Orthorhombic CaLaAuSSe2 from first principles

CaLaAuSSe2 was derived from CaLaCuSSe2 (Cmcm) by replacing Cu by Au.

PBEsol: plane-wave DFT (VASP), gave the structure
HSE06: hybrid DFT (VASP), at the PBEsol geometry
PET-MAD-S 1.6: machine-learned potential, relaxed for itself

Computing times, on virtual CPUs of a shared Intel Xeon server
Method | k-points | One run
PBEsol (VASP) | 6×6×2 | 4.1 min on 6 CPUs
r2SCAN (VASP) | 6×6×2 | 5.1 min on 16 CPUs
LC-ωPBE (VASP) | 4×4×1 | 13 min on 16 CPUs
HSE06 (VASP) | 4×4×1 | 7.6 min on 16 CPUs
PET-MAD-S 1.6 | n/a | under 1 s on 1 CPU
One run is the wall time to compute the 12-atom cell from scratch, at fixed geometry with those k-points, plus any analysis of its bands, orbitals and charges, which differs between methods.

The formation energy's elemental references include the S8 molecule. A review of the runs doubts the band gap from LC-ωPBE (VASP), as the step to a band edge, which was taken from another method's bands, may not hold here.

Property | Method and value
Band gap (eV) | PBEsol gives 1.11, HSE06 gives 1.96
Formation energy (eV/atom) | PBEsol gives −1.511, PET-MAD-S 1.6 gives −1.719
Volume per atom (Å³) | PBEsol gives 23.86, PET-MAD-S 1.6 gives 25.12
Bulk modulus (GPa) | PBEsol gives 56
Shear modulus (GPa) | PBEsol gives 24
Debye temperature from elasticity (K) | PBEsol gives 220

In PBEsol the gap is direct; the valence edge is mainly Se p and Au d. LC-ωPBE typically makes a semiconductor's gap 4.5 eV too wide. The hybrid LC-ωPBE in the program VASP disagrees on the band gap, giving 7.50 eV.

At 0 K, PBEsol in the program GPAW finds no imaginary vibration at the zone centre, though GAM in the program VASP finds a vibration that is very soft or unstable.

data_CaLaAuSSe2
_symmetry_space_group_name_H-M 'Cmcm'
_symmetry_Int_Tables_number 63
_cell_length_a 4.081
_cell_length_b 13.157
_cell_length_c 10.666
_cell_angle_alpha 90
_cell_angle_beta 90
_cell_angle_gamma 90
loop_
_atom_site_label
_atom_site_fract_x
_atom_site_fract_y
_atom_site_fract_z
S1 0 0.092 0.25
Ca1 0 0.7457 0.25
Au1 0 0.4771 0.25
Se1 0 0.3439 0.0713
La1 0 0 0

Ca has 2 S at 2.87 and 4 Se at 3.08 Å.